Relaxed structures: Zr4MoGa3

Hydrostatic pressure was applied to Zr4MoGa3. The atoms and the lattice relaxed at each pressure.

Zr4MoGa3 (I4/mcm), relaxed in HSE12s:
{"group": "I4/mcm", "cell": {"a": 10.645, "c": 5.286}, "sites": [["Ga", "4a", 0, 0, 0.25], ["Ga", "8h", 0.154, 0.346, 0.5], ["Mo", "4b", 0, 0.5, 0.25], ["Zr", "16k", 0.0816, 0.2215, 0]]}

Zr4MoGa3 (I4/mcm), at 4 GPa, relaxed in r2SCAN:
{"group": "I4/mcm", "cell": {"a": 10.572, "c": 5.213}, "sites": [["Ga", "4a", 0, 0, 0.25], ["Ga", "8h", 0.1553, 0.3447, 0.5], ["Mo", "4b", 0, 0.5, 0.25], ["Zr", "16k", 0.0818, 0.2219, 0]]}

Zr4MoGa3 (I4/mcm), at 4 GPa, relaxed in PBEsol:
{"group": "I4/mcm", "cell": {"a": 10.494, "c": 5.149}, "sites": [["Ga", "4a", 0, 0, 0.25], ["Ga", "8h", 0.1561, 0.3439, 0.5], ["Mo", "4b", 0, 0.5, 0.25], ["Zr", "16k", 0.0817, 0.2224, 0]]}

Zr4MoGa3 (I4/mcm), at 4 GPa, relaxed in HSE06:
{"group": "I4/mcm", "cell": {"a": 10.552, "c": 5.22}, "sites": [["Ga", "4a", 0, 0, 0.25], ["Ga", "8h", 0.1546, 0.3454, 0.5], ["Mo", "4b", 0, 0.5, 0.25], ["Zr", "16k", 0.082, 0.2218, 0]]}

Zr4MoGa3 (I4/mcm), at 4 GPa, relaxed in HSE12s:
{"group": "I4/mcm", "cell": {"a": 10.554, "c": 5.228}, "sites": [["Ga", "4a", 0, 0, 0.25], ["Ga", "8h", 0.1544, 0.3456, 0.5], ["Mo", "4b", 0, 0.5, 0.25], ["Zr", "16k", 0.0818, 0.2219, 0]]}

Zr4MoGa3 (I4/mcm), at 8 GPa, relaxed in r2SCAN:
{"group": "I4/mcm", "cell": {"a": 10.487, "c": 5.162}, "sites": [["Ga", "4a", 0, 0, 0.25], ["Ga", "8h", 0.1556, 0.3444, 0.5], ["Mo", "4b", 0, 0.5, 0.25], ["Zr", "16k", 0.082, 0.2222, 0]]}

Zr4MoGa3 (I4/mcm), at 8 GPa, relaxed in PBEsol:
{"group": "I4/mcm", "cell": {"a": 10.412, "c": 5.101}, "sites": [["Ga", "4a", 0, 0, 0.25], ["Ga", "8h", 0.1565, 0.3435, 0.5], ["Mo", "4b", 0, 0.5, 0.25], ["Zr", "16k", 0.0818, 0.2226, 0]]}

Zr4MoGa3 (I4/mcm), at 8 GPa, relaxed in HSE06:
{"group": "I4/mcm", "cell": {"a": 10.47, "c": 5.166}, "sites": [["Ga", "4a", 0, 0, 0.25], ["Ga", "8h", 0.155, 0.345, 0.5], ["Mo", "4b", 0, 0.5, 0.25], ["Zr", "16k", 0.0822, 0.2221, 0]]}

Zr4MoGa3 (I4/mcm), at 8 GPa, relaxed in HSE12s:
{"group": "I4/mcm", "cell": {"a": 10.472, "c": 5.176}, "sites": [["Ga", "4a", 0, 0, 0.25], ["Ga", "8h", 0.1548, 0.3452, 0.5], ["Mo", "4b", 0, 0.5, 0.25], ["Zr", "16k", 0.0821, 0.2222, 0]]}

Zr4MoGa3 (I4/mcm), at 16 GPa, relaxed in r2SCAN:
{"group": "I4/mcm", "cell": {"a": 10.34, "c": 5.074}, "sites": [["Ga", "4a", 0, 0, 0.25], ["Ga", "8h", 0.1562, 0.3438, 0.5], ["Mo", "4b", 0, 0.5, 0.25], ["Zr", "16k", 0.0823, 0.2226, 0]]}

Zr4MoGa3 (I4/mcm), at 16 GPa, relaxed in PBEsol:
{"group": "I4/mcm", "cell": {"a": 10.27, "c": 5.016}, "sites": [["Ga", "4a", 0, 0, 0.25], ["Ga", "8h", 0.1571, 0.3429, 0.5], ["Mo", "4b", 0, 0.5, 0.25], ["Zr", "16k", 0.0819, 0.223, 0]]}

Zr4MoGa3 (I4/mcm), at 16 GPa, relaxed in HSE06:
{"group": "I4/mcm", "cell": {"a": 10.325, "c": 5.078}, "sites": [["Ga", "4a", 0, 0, 0.25], ["Ga", "8h", 0.1557, 0.3443, 0.5], ["Mo", "4b", 0, 0.5, 0.25], ["Zr", "16k", 0.0824, 0.2226, 0]]}

Zr4MoGa3 (I4/mcm), at 16 GPa, relaxed in HSE12s:
{"group": "I4/mcm", "cell": {"a": 10.327, "c": 5.088}, "sites": [["Ga", "4a", 0, 0, 0.25], ["Ga", "8h", 0.1554, 0.3446, 0.5], ["Mo", "4b", 0, 0.5, 0.25], ["Zr", "16k", 0.0824, 0.2227, 0]]}
